Relaxed structures: NaSr4B3N6

One point defect at a time was put into NaSr4B3N6: N vacancy; B interstitial; Sr interstitial. The perfect cell has 28 atoms. Its lattice was held, and the atoms relaxed.

NaSr4B3N6 (Im-3m), relaxed in r2SCAN+D3(BJ)-ATM:
{"group": "Im-3m", "cell": {"a": 7.51}, "sites": [["B", "6b", 0, 0, 0.5], ["N", "12e", 0, 0, 0.3218], ["Na", "2a", 0, 0, 0], ["Sr", "8c", 0.25, 0.25, 0.25]]}

A neutral N vacancy in NaSr4B3N6 (Im-3m), 28-atom cell, spin-polarized, relaxed in r2SCAN:
{"group": "P4mm", "cell": {"a": 7.536, "c": 7.536}, "sites": [["B", "1a", 0, 0, 0.4853], ["B", "1b", 0.5, 0.5, 0.0014], ["B", "2c", 0, 0.5, 0.0049], ["B", "2c", 0, 0.5, 0.4997], ["N", "1a", 0, 0, 0.6627], ["N", "1b", 0.5, 0.5, 0.1798], ["N", "1b", 0.5, 0.5, 0.824], ["N", "4e", 0, 0.3215, 0.0053], ["N", "4f", 0.178, 0.5, 0.5014], ["Na", "1a", 0, 0, 0.99], ["Na", "1b", 0.5, 0.5, 0.5048], ["Sr", "4d", 0.2495, 0.2495, 0.7457], ["Sr", "4d", 0.2553, 0.2553, 0.2533]]}

A neutral N vacancy in NaSr4B3N6 (Im-3m), 28-atom cell, spin-polarized, relaxed in PBEsol:
{"group": "P4mm", "cell": {"a": 7.485, "c": 7.485}, "sites": [["B", "1a", 0, 0, 0.4834], ["B", "1b", 0.5, 0.5, 0.0015], ["B", "2c", 0, 0.5, 0.0048], ["B", "2c", 0, 0.5, 0.4993], ["N", "1a", 0, 0, 0.6622], ["N", "1b", 0.5, 0.5, 0.1817], ["N", "1b", 0.5, 0.5, 0.8222], ["N", "4e", 0, 0.3196, 0.0053], ["N", "4f", 0.1799, 0.5, 0.5015], ["Na", "1a", 0, 0, 0.992], ["Na", "1b", 0.5, 0.5, 0.5047], ["Sr", "4d", 0.2497, 0.2497, 0.7461], ["Sr", "4d", 0.2556, 0.2556, 0.2532]]}

A neutral N vacancy in NaSr4B3N6 (Im-3m), 28-atom cell, spin-polarized, relaxed in r2SCAN+D3(BJ)-ATM:
{"group": "P4mm", "cell": {"a": 7.51, "c": 7.51}, "sites": [["B", "1a", 0, 0, 0.4845], ["B", "1b", 0.5, 0.5, 0.0015], ["B", "2c", 0, 0.5, 0.0048], ["B", "2c", 0, 0.5, 0.4997], ["N", "1a", 0, 0, 0.6627], ["N", "1b", 0.5, 0.5, 0.1803], ["N", "1b", 0.5, 0.5, 0.8236], ["N", "4e", 0, 0.3211, 0.0052], ["N", "4f", 0.1784, 0.5, 0.5015], ["Na", "1a", 0, 0, 0.9904], ["Na", "1b", 0.5, 0.5, 0.5047], ["Sr", "4d", 0.2493, 0.2493, 0.7456], ["Sr", "4d", 0.255, 0.255, 0.2535]]}

A neutral B interstitial in NaSr4B3N6 (Im-3m), 28-atom cell, spin-polarized, relaxed in r2SCAN:
29
Lattice="0 7.5357 0 7.5357 0 0 0 0 -7.5357" pbc="T T T"
Na 0.01 0 -7.526
N 0.069 2.573 -7.461
N 0.069 4.962 -7.461
B 6.901 3.768 -6.99
N 3.615 3.768 -6.203
Sr 1.889 1.891 -5.643
Sr 5.576 1.872 -5.597
Sr 1.889 5.644 -5.643
Sr 5.576 5.664 -5.597
N 7.512 0 -5.1
N 1.336 3.768 -3.911
B 3.781 0 -3.755
B 7.524 0 -3.759
N 3.78 1.337 -3.756
B 0.001 3.768 -3.79
Na 3.761 3.768 -3.776
N 3.78 6.198 -3.756
N 6.196 3.768 -3.702
N 0.002 0 -2.416
Sr 1.944 1.874 -1.955
Sr 1.944 5.662 -1.955
Sr 5.654 1.908 -1.884
Sr 5.654 5.628 -1.884
N 3.844 3.768 -1.342
B 0.576 3.768 -0.605
N 2.435 0 -0.018
B 3.776 0 -0.011
N 5.119 0 -0.002
B 3.748 3.768 -0.001

A neutral B interstitial in NaSr4B3N6 (Im-3m), 28-atom cell, spin-polarized, relaxed in PBEsol:
29
Lattice="0 7.4854 0 7.4854 0 0 0 0 -7.4854" pbc="T T T"
Na 0.009 0 -7.476
B 3.727 3.743 -7.484
N 0.067 2.548 -7.416
N 0.067 4.937 -7.416
B 6.851 3.743 -6.938
N 3.598 3.743 -6.144
Sr 1.876 1.881 -5.607
Sr 5.539 1.856 -5.557
Sr 1.876 5.604 -5.607
Sr 5.539 5.629 -5.557
N 7.462 0 -5.08
N 1.343 3.743 -3.881
B 0.003 3.743 -3.759
B 3.756 0 -3.73
B 7.473 0 -3.734
N 3.755 1.343 -3.731
Na 3.737 3.743 -3.749
N 6.14 3.743 -3.682
N 3.755 6.143 -3.731
N 0.002 0 -2.386
Sr 1.932 1.856 -1.944
Sr 5.617 1.897 -1.87
Sr 1.932 5.629 -1.944
Sr 5.617 5.588 -1.87
N 3.808 3.743 -1.346
B 0.573 3.743 -0.611
N 2.405 0 -0.019
B 3.751 0 -0.011
N 5.099 0 -0.001

A neutral B interstitial in NaSr4B3N6 (Im-3m), 28-atom cell, spin-polarized, relaxed in r2SCAN+D3(BJ)-ATM:
29
Lattice="0 7.5099 0 7.5099 0 0 0 0 -7.5099" pbc="T T T"
Na 0.01 0 -7.5
N 0.069 2.562 -7.438
N 0.069 4.948 -7.438
B 6.88 3.755 -6.961
N 3.606 3.755 -6.177
Sr 1.883 1.883 -5.624
Sr 5.557 1.865 -5.577
Sr 1.883 5.627 -5.624
Sr 5.557 5.645 -5.577
N 7.487 0 -5.086
N 1.334 3.755 -3.897
B 0.001 3.755 -3.776
Na 3.749 3.755 -3.762
B 3.768 0 -3.742
B 7.498 0 -3.746
N 3.768 1.336 -3.743
N 6.171 3.755 -3.689
N 3.768 6.174 -3.743
N 0.002 0 -2.405
Sr 1.937 1.865 -1.95
Sr 5.636 1.901 -1.876
Sr 1.937 5.644 -1.95
Sr 5.636 5.609 -1.876
N 3.827 3.755 -1.34
B 0.57 3.755 -0.611
N 2.424 0 -0.018
B 3.763 0 -0.011
N 5.105 0 -0.002
B 3.735 3.755 0

A neutral Sr interstitial in NaSr4B3N6 (Im-3m), 28-atom cell, relaxed in r2SCAN:
29
Lattice="0 7.5357 0 7.5357 0 0 0 0 -7.5357" pbc="T T T"
B 3.804 3.768 -7.5
N 3.8 3.768 -6.15
Sr 2.089 1.715 -5.656
Sr 5.522 1.717 -5.657
Sr 0.04 3.768 -5.658
Sr 2.089 5.82 -5.656
Sr 5.522 5.818 -5.657
N 0.036 0 -5.163
B 0.038 0 -3.814
N 3.806 1.333 -3.772
N 3.806 6.203 -3.772
B 3.806 0 -3.73
N 1.357 3.768 -3.676
Na 3.805 3.768 -3.719
N 6.254 3.768 -3.68
B 0.037 3.768 -3.122
N 0.039 0 -2.483
Sr 1.89 1.916 -1.888
Sr 5.722 1.916 -1.89
Sr 1.89 5.62 -1.888
Sr 5.722 5.62 -1.89
N 3.808 3.768 -1.295
B 0.036 3.768 -0.657
Na 0.038 0 -0.059
N 0.038 2.449 -0.101
N 0.038 5.087 -0.101
N 2.473 0 -0.004
B 3.806 0 -0.047
N 5.139 0 -0.005

A neutral Sr interstitial in NaSr4B3N6 (Im-3m), 28-atom cell, relaxed in PBEsol:
29
Lattice="0 7.4854 0 7.4854 0 0 0 0 -7.4854" pbc="T T T"
B 3.78 3.743 -7.451
N 3.778 3.743 -6.096
Sr 2.077 1.703 -5.617
Sr 5.482 1.702 -5.621
Sr 0.037 3.743 -5.619
Sr 2.077 5.783 -5.617
Sr 5.482 5.783 -5.621
N 0.035 0 -5.142
B 0.037 0 -3.788
B 3.781 0 -3.704
N 3.781 1.338 -3.745
Na 3.781 3.743 -3.697
N 3.781 6.147 -3.745
N 1.357 3.743 -3.647
N 6.204 3.743 -3.646
B 0.038 3.743 -3.095
N 0.039 0 -2.451
Sr 1.88 1.901 -1.876
Sr 5.681 1.9 -1.878
Sr 1.88 5.585 -1.876
Sr 5.681 5.585 -1.878
N 3.781 3.743 -1.302
B 0.037 3.743 -0.658
Na 0.038 0 -0.056
N 0.037 2.424 -0.107
N 0.037 5.062 -0.107
N 2.442 0 -0.005
B 3.78 0 -0.049
N 5.119 0 -0.009

A neutral Sr interstitial in NaSr4B3N6 (Im-3m), 28-atom cell, relaxed in r2SCAN+D3(BJ)-ATM:
29
Lattice="0 7.5099 0 7.5099 0 0 0 0 -7.5099" pbc="T T T"
B 3.793 3.755 -7.474
N 3.793 3.755 -6.125
Sr 2.08 1.712 -5.637
Sr 5.504 1.712 -5.638
Sr 0.036 3.755 -5.637
Sr 2.08 5.798 -5.637
Sr 5.504 5.798 -5.638
N 0.037 0 -5.15
B 0.037 0 -3.802
N 3.793 1.332 -3.758
N 3.793 6.178 -3.758
B 3.792 0 -3.716
N 1.355 3.755 -3.664
Na 3.793 3.755 -3.705
N 6.23 3.755 -3.663
B 0.038 3.755 -3.103
N 0.038 0 -2.472
Sr 1.886 1.907 -1.883
Sr 5.7 1.907 -1.882
Sr 1.886 5.603 -1.883
Sr 5.7 5.603 -1.882
N 3.793 3.755 -1.293
B 0.038 3.755 -0.662
Na 0.037 0 -0.06
N 0.038 2.437 -0.101
N 0.038 5.073 -0.101
N 2.461 0 -0.007
B 3.792 0 -0.049
N 5.124 0 -0.008
